ReCo2Ge (Fm-3m)

This crystal was derived from MnCo2Ge (Fm-3m) by replacing Mn by Re.

Method
r2SCAN: meta-GGA DFT (VASP), gave the structure
PBEsol: plane-wave DFT (VASP), relaxed for itself
PBEsol+SOC: plane-wave DFT (VASP), at the r2SCAN geometry
SevenNet-l3i5: machine-learned potential, relaxed for itself

Computing times, on virtual CPUs of a shared Intel Xeon server
Method | k-points | One run
r2SCAN (VASP) | 11×11×11 | not given
r2SCAN (GPAW) | 11×11×11 | 2.3 min on 4 CPUs
PBEsol (VASP) | 11×11×11 | not given
PBEsol+SOC (VASP) | 11×11×11 | not given
SCAN (VASP) | 11×11×11 | not given
r2SCAN-L (VASP) | 11×11×11 | not given
SevenNet-l3i5 | n/a | under 1 s on 1 CPU
PBEsol+DMFT (w2dynamics) | 18×18×18 | not given
One run is the wall time to compute the 4-atom cell from scratch, at fixed geometry with those k-points, plus any analysis of its bands, orbitals and charges, which differs between methods. DMFT's k-points and times are for primitive cells, which can have fewer atoms, and one run covers its bands and all the iterations of its loop.

A machine-learned potential finds that this structure, once disturbed, distorts and gains at least 195 meV per atom. r2SCAN tends to overstate a metal's moments. The Fermi velocity is from interpolated bands, which at times puts it 10 to 20% too low. The density of states is a broadened average over interpolated bands, and can be 20% or more from the value at the Fermi level itself. Bulk ReCo2Ge was computed with parallel spins. At its relaxed geometry under PBEsol, one antiparallel start ends within 15 meV per magnetic atom, so the true order is left open. That test may not hold for r2SCAN, which finds much larger moments.

Structure
Cubic, Fm-3m (No. 225), with a = 5.874 Å
Re 4a (0, 0, 0)
Co 8c (1/4, 1/4, 1/4)
Ge 4b (0, 0, 1/2)

Properties
Property | Method and value
Formation energy (eV/atom) | r2SCAN gives 0.216, PBEsol gives 0.235, SevenNet-l3i5 gives 0.122
Spin moment per atom (μB) | r2SCAN gives 1.23, PBEsol gives 0.69, PBEsol+SOC gives 0.76
Volume per atom (Å³) | r2SCAN gives 12.67, PBEsol gives 12.19, SevenNet-l3i5 gives 12.57
Density of states at E_F (states/eV per atom) | r2SCAN gives 0.35, PBEsol gives 1.76, PBEsol+SOC gives 1.66
Mean Fermi velocity (10⁵ m/s) | r2SCAN gives 5.2, PBEsol gives 1.5

It has no band gap in r2SCAN, and the states at the Fermi level are mainly Re d and Co d. Dynamical mean-field theory (PBEsol+DMFT in w2dynamics; U = 7.3 eV and J = 0.88 eV on Co d) describes the paramagnet at 600 K. Such results depend on U and J. The paramagnet is a Fermi liquid. It has a mass enhancement of 1.5 and no large unscreened d moment.

Stability
At 0 K, SevenNet-l3i5 finds it unstable against strain. In r2SCAN it is unstable against its elements.